Relaxed structures: Ni3Al

A uniaxial stress strained Ni3Al along [001]. Positive strain is tensile. The atoms and the rest of the lattice relaxed, so that the only stress is the imposed one.

Ni3Al (Pm-3m), spin-polarized, relaxed in optB86b-vdW (VASP):
{"group": "Pm-3m", "cell": {"a": 3.541}, "sites": [["Al", "1a", 0, 0, 0], ["Ni", "3c", 0, 0.5, 0.5]]}

Ni3Al (Pm-3m), -1% uniaxial strain along [001], spin-polarized, relaxed in r2SCAN (our DFT code):
{"group": "P4/mmm", "cell": {"a": 3.54, "c": 3.491}, "sites": [["Al", "1a", 0, 0, 0], ["Ni", "1c", 0.5, 0.5, 0], ["Ni", "2e", 0, 0.5, 0.5]]}

Ni3Al (Pm-3m), -1% uniaxial strain along [001], spin-polarized, relaxed in PBEsol (our DFT code):
{"group": "P4/mmm", "cell": {"a": 3.533, "c": 3.484}, "sites": [["Al", "1a", 0, 0, 0], ["Ni", "1c", 0.5, 0.5, 0], ["Ni", "2e", 0, 0.5, 0.5]]}

Ni3Al (Pm-3m), -1% uniaxial strain along [001], spin-polarized, relaxed in vdW-DF2 (VASP):
{"group": "P4/mmm", "cell": {"a": 3.655, "c": 3.604}, "sites": [["Al", "1a", 0, 0, 0], ["Ni", "1c", 0.5, 0.5, 0], ["Ni", "2e", 0, 0.5, 0.5]]}

Ni3Al (Pm-3m), -1% uniaxial strain along [001], spin-polarized, relaxed in HSE06 (our DFT code):
{"group": "P4/mmm", "cell": {"a": 3.556, "c": 3.507}, "sites": [["Al", "1a", 0, 0, 0], ["Ni", "1c", 0.5, 0.5, 0], ["Ni", "2e", 0, 0.5, 0.5]]}

Ni3Al (Pm-3m), +1% uniaxial strain along [001], spin-polarized, relaxed in r2SCAN (our DFT code):
{"group": "P4/mmm", "cell": {"a": 3.513, "c": 3.561}, "sites": [["Al", "1a", 0, 0, 0], ["Ni", "1c", 0.5, 0.5, 0], ["Ni", "2e", 0, 0.5, 0.5]]}

Ni3Al (Pm-3m), +1% uniaxial strain along [001], spin-polarized, relaxed in PBEsol (our DFT code):
{"group": "P4/mmm", "cell": {"a": 3.506, "c": 3.554}, "sites": [["Al", "1a", 0, 0, 0], ["Ni", "1c", 0.5, 0.5, 0], ["Ni", "2e", 0, 0.5, 0.5]]}

Ni3Al (Pm-3m), +1% uniaxial strain along [001], spin-polarized, relaxed in vdW-DF2 (VASP):
{"group": "P4/mmm", "cell": {"a": 3.627, "c": 3.677}, "sites": [["Al", "1a", 0, 0, 0], ["Ni", "1c", 0.5, 0.5, 0], ["Ni", "2e", 0, 0.5, 0.5]]}

Ni3Al (Pm-3m), +1% uniaxial strain along [001], spin-polarized, relaxed in HSE06 (our DFT code):
{"group": "P4/mmm", "cell": {"a": 3.529, "c": 3.577}, "sites": [["Al", "1a", 0, 0, 0], ["Ni", "1c", 0.5, 0.5, 0], ["Ni", "2e", 0, 0.5, 0.5]]}

Ni3Al (Pm-3m), +2% uniaxial strain along [001], spin-polarized, relaxed in r2SCAN (our DFT code):
{"group": "P4/mmm", "cell": {"a": 3.501, "c": 3.597}, "sites": [["Al", "1a", 0, 0, 0], ["Ni", "1c", 0.5, 0.5, 0], ["Ni", "2e", 0, 0.5, 0.5]]}

Ni3Al (Pm-3m), +2% uniaxial strain along [001], spin-polarized, relaxed in PBEsol (our DFT code):
{"group": "P4/mmm", "cell": {"a": 3.493, "c": 3.59}, "sites": [["Al", "1a", 0, 0, 0], ["Ni", "1c", 0.5, 0.5, 0], ["Ni", "2e", 0, 0.5, 0.5]]}

Ni3Al (Pm-3m), +2% uniaxial strain along [001], spin-polarized, relaxed in optB86b-vdW (VASP):
{"group": "P4/mmm", "cell": {"a": 3.515, "c": 3.612}, "sites": [["Al", "1a", 0, 0, 0], ["Ni", "1c", 0.5, 0.5, 0], ["Ni", "2e", 0, 0.5, 0.5]]}

Ni3Al (Pm-3m), +2% uniaxial strain along [001], spin-polarized, relaxed in vdW-DF2 (VASP):
{"group": "P4/mmm", "cell": {"a": 3.614, "c": 3.713}, "sites": [["Al", "1a", 0, 0, 0], ["Ni", "1c", 0.5, 0.5, 0], ["Ni", "2e", 0, 0.5, 0.5]]}

Ni3Al (Pm-3m), +2% uniaxial strain along [001], spin-polarized, relaxed in HSE06 (our DFT code):
{"group": "P4/mmm", "cell": {"a": 3.516, "c": 3.613}, "sites": [["Al", "1a", 0, 0, 0], ["Ni", "1c", 0.5, 0.5, 0], ["Ni", "2e", 0, 0.5, 0.5]]}

Ni3Al (Pm-3m), +2% uniaxial strain along [001], spin-polarized, relaxed in LDA (CP2K):
{"group": "P4/mmm", "cell": {"a": 3.45, "c": 3.545}, "sites": [["Al", "1a", 0, 0, 0], ["Ni", "1c", 0.5, 0.5, 0], ["Ni", "2e", 0, 0.5, 0.5]]}

Ni3Al (Pm-3m), +2% uniaxial strain along [001], other dimensions held, spin-polarized, relaxed in r2SCAN (our DFT code):
{"group": "P4/mmm", "cell": {"a": 3.526, "c": 3.597}, "sites": [["Al", "1a", 0, 0, 0], ["Ni", "1c", 0.5, 0.5, 0], ["Ni", "2e", 0, 0.5, 0.5]]}

Ni3Al (Pm-3m), +2% uniaxial strain along [001], other dimensions held, spin-polarized, relaxed in PBEsol (our DFT code):
{"group": "P4/mmm", "cell": {"a": 3.519, "c": 3.59}, "sites": [["Al", "1a", 0, 0, 0], ["Ni", "1c", 0.5, 0.5, 0], ["Ni", "2e", 0, 0.5, 0.5]]}

Ni3Al (Pm-3m), +2% uniaxial strain along [001], other dimensions held, spin-polarized, relaxed in vdW-DF2 (VASP):
{"group": "P4/mmm", "cell": {"a": 3.64, "c": 3.713}, "sites": [["Al", "1a", 0, 0, 0], ["Ni", "1c", 0.5, 0.5, 0], ["Ni", "2e", 0, 0.5, 0.5]]}

Ni3Al (Pm-3m), +2% uniaxial strain along [001], other dimensions held, spin-polarized, relaxed in HSE06 (our DFT code):
{"group": "P4/mmm", "cell": {"a": 3.542, "c": 3.613}, "sites": [["Al", "1a", 0, 0, 0], ["Ni", "1c", 0.5, 0.5, 0], ["Ni", "2e", 0, 0.5, 0.5]]}
